Orthorhombic TaMo2WN4 from first principles

This crystal was derived from WN (P-6m2) by replacing 75% of the W by Mo in an ordered pattern, then replacing 33.3% of the Mo by Ta in an ordered pattern.

How was it computed?
The geometry is from r2SCAN (our DFT code, 500 eV cutoff) under symmetry constraints. Values from the hybrid HSE06 (our DFT code) and PBEsol (our DFT code) follow a separate relaxation.

Computing times, on virtual CPUs of a shared AMD EPYC server
Method | k-points | One run
r2SCAN (our DFT code) | 14×8×8 | 1.8 min on 1 CPU
r2SCAN (VASP) | 14×8×8 | not given
PBEsol (our DFT code) | 14×8×8 | 76 s on 1 CPU
SCAN (VASP) | 14×8×8 | not given
rMS-RPBEl (VASP) | 14×8×8 | not given
HSE06 (our DFT code) | 11×7×7 | 58 s on 6 CPUs
RPA@r2SCAN (VASP) | n/a | not given
One run is the wall time to compute the 8-atom cell from scratch, at fixed geometry with those k-points, plus any analysis of its bands, orbitals and charges, which differs between methods. The RPA's time for a cell covers about twenty starts of its program, on the primitive cell and several k-meshes, which count as one run.

HSE06 tends to make a metal's bands too wide and its moments too large, so a GGA is often nearer to measurement. The density of states is a broadened average over interpolated bands, and can be 20% or more from the value at the Fermi level itself.

Where are the atoms?
data_TaMo2WN4
_symmetry_space_group_name_H-M 'Amm2'
_symmetry_Int_Tables_number 38
_cell_length_a 2.865
_cell_length_b 5.758
_cell_length_c 9.979
_cell_angle_alpha 90
_cell_angle_beta 90
_cell_angle_gamma 90
loop_
_atom_site_label
_atom_site_fract_x
_atom_site_fract_y
_atom_site_fract_z
N1 0.5 0.2528 0.0808
N2 0.5 0 0.8335
N3 0.5 0 0.3361
Ta1 0 0 0.999
Mo1 0 0.2448 0.2533
W1 0 0 0.4965

What does the calculation predict?
Property | r2SCAN | HSE06 | PBEsol
Formation energy (eV/atom) | −0.596 | −0.477 | −0.672
Volume per atom (Å³) | 10.29 | 10.12 | 10.13
Bulk modulus (GPa) | n/a | 388 | 376
Density of states within 0.4 eV of E_F (states/eV per atom) | 0.41 | 0.31 | 0.43
Shear modulus (GPa) | n/a | 204 | 191
Debye temperature from elasticity (K) | n/a | 617 | 598

It has no band gap in r2SCAN. It has none in HSE06 either. rMS-RPBEl in the program VASP disagrees on the formation energy, giving −0.288 eV/atom.

What is known of its stability?
At 0 K, r2SCAN finds no imaginary vibration at the zone centre. Its r2SCAN energy of mixing from Mo3WN4 and Ta3WN4 in the P-6m2 structure is −8 meV/atom. The RPA's numerical error is about 5 meV per atom in a crystal with a clear gap and 15 in one without, or at times three times that, so it doesn't resolve smaller differences. Between two structures, the frozen 4f shell of Ta or W can add up to 5 meV per atom for each 1% by which their volumes differ. In RPA@r2SCAN (VASP), at the r2SCAN geometry, this crystal's formation energy from the elements is −0.503 eV/atom, and its energy of mixing from Mo3WN4 and Ta3WN4 in the P-6m2 structure is −10.1 meV/atom.